Monoclinic InScTl2Se4 from first principles

InScTl2Se4 was built from YScTl2Se4 (P2/m) by replacing Y by In.

How was it computed?
Structure relaxed by r2SCAN in the program VASP. Relaxed separately: PBEsol (VASP) and the machine-learned potential PET-OMat-S.

Computing times, on virtual CPUs of a shared AMD EPYC server
Method | k-points | One run
r2SCAN (VASP) | 4×6×3 | not given
r2SCAN (GPAW) | 4×6×3 | 4.9 min on 4 CPUs
PBEsol (VASP) | 4×6×3 | not given
rSCAN (GPAW) | 4×6×3 | 4.8 min on 4 CPUs
HSE06 (VASP) | 2×4×2 | not given
PET-OMat-S | n/a | under 1 s on 1 CPU
One run is the wall time to compute the 8-atom cell from scratch, at fixed geometry with those k-points, plus any analysis of its bands, orbitals and charges, which differs between methods.

Where are the atoms?
Monoclinic, P2/m (No. 10), with a = 6.983 Å, b = 3.996 Å, c = 8.064 Å, β = 107.1°
Sc 1g (1/2, 0, 1/2)
Se 2m (0.234, 0, 0.696), 2n (0.274, 1/2, 0.303)
In 1f (0, 1/2, 1/2)
Tl 1a (0, 0, 0), 1e (1/2, 1/2, 0)

Sc has 6 Se at 2.74 to 2.77 Å; Tl has 6 Se at 3.28 to 3.33 Å; In has 6 Se at 2.76 to 2.82 Å.

What does the calculation predict?
Property | Method and value
Formation energy (eV/atom) | r2SCAN gives −1.036, PBEsol gives −0.843, PET-OMat-S gives −0.869
Volume per atom (Å³) | r2SCAN gives 26.88, PBEsol gives 25.79, PET-OMat-S gives 27.51
Bulk modulus (GPa) | r2SCAN gives 46, PBEsol gives 48, PET-OMat-S gives 41
Shear modulus (GPa) | r2SCAN gives 23, PBEsol gives 23, PET-OMat-S gives 21
Debye temperature from elasticity (K) | r2SCAN gives 205, PBEsol gives 202, PET-OMat-S gives 193

It has no band gap in r2SCAN. The hybrid PBE0 in the program VASP has no result, as it ends with partly filled bands, in which exact exchange at long range can trap a run.

What is known of its stability?
At 0 K, PET-OMat-S finds no imaginary vibration in a supercell of 16 atoms.